Crystal record: Zn4SnSiO8 (P3m1)

The starting structure is that of Mg2SiO4 (P-3m1), with Mg replaced by Zn and half of the Si replaced by Sn in one ordered arrangement.

How was it computed?
VASP relaxed the cell in HSE06, with PBE PAW potentials (O, Si, Zn, Sn_d), a 520 eV cutoff, Gaussian smearing of 0.02 eV, 25% exact exchange screened at 0.2 1/Å, and energies, forces and stresses corrected to twice the k-points along each axis by r2SCAN's change. A copy was also relaxed with r2SCAN (VASP).

Computing times, on virtual CPUs of a shared Intel Xeon server
Method | k-points | One run
HSE06 (VASP) | 3×3×3 | not given
r2SCAN (VASP) | 5×5×5 | not given
SCAN (GPAW) | 5×5×5 | 16 min on 6 CPUs
DD-RSH-CAM (VASP) | 3×3×3 | not given
One run is the wall time to compute the 14-atom cell from scratch, at fixed geometry with those k-points, plus any analysis of its bands, orbitals and charges, which differs between methods. One run of DD-RSH-CAM (VASP) leaves out the run for its permittivity. Semilocal runs correct the energies, forces and stresses of HSE06 (VASP) for a coarse k-mesh, and a single run's time leaves them out.

A machine-learned potential finds that this structure, once disturbed, distorts and gains at least 39 meV per atom. The HSE06 k-mesh is coarse, which can put its gap about 0.05 eV off.

Where are the atoms?
The crystal is trigonal (P3m1). Its primitive cell in extended XYZ format, in Å:
14
Lattice="6.0923 0 0 -3.0462 5.2761 0 0 0 5.0669" pbc="T T T"
O 0 3.517 1.681
O 4.344 1.009 1.076
O 3.046 1.759 3.807
O 3.046 3.257 1.076
O 1.748 1.009 1.076
O -1.465 4.363 3.84
O 0 1.826 3.84
O 1.465 4.363 3.84
Si 3.046 1.759 0.389
Zn 3.046 0.06 2.578
Zn 4.517 2.608 2.578
Zn 0 0 4.794
Zn 1.575 2.608 2.578
Sn 0 3.517 4.848

What does the calculation predict?
Property | Method and value
Band gap (eV) | HSE06 gives 3.12, r2SCAN gives 1.96
Formation energy (eV/atom) | HSE06 gives −1.701, r2SCAN gives −1.812
Volume per atom (Å³) | HSE06 gives 11.63, r2SCAN gives 11.50
Harmonic-mean electron mass (m_e) | r2SCAN gives 0.293

In HSE06 the gap is direct; the valence edge is mainly O p; the conduction edge is mainly Zn s and O s. The hybrid DD-RSH-CAM in the program VASP disagrees on the band gap, giving 4.54 eV.

What is known of its stability?
At 0 K, the machine-learned potential SevenNet-l3i5+D3(BJ) finds it unstable against strain.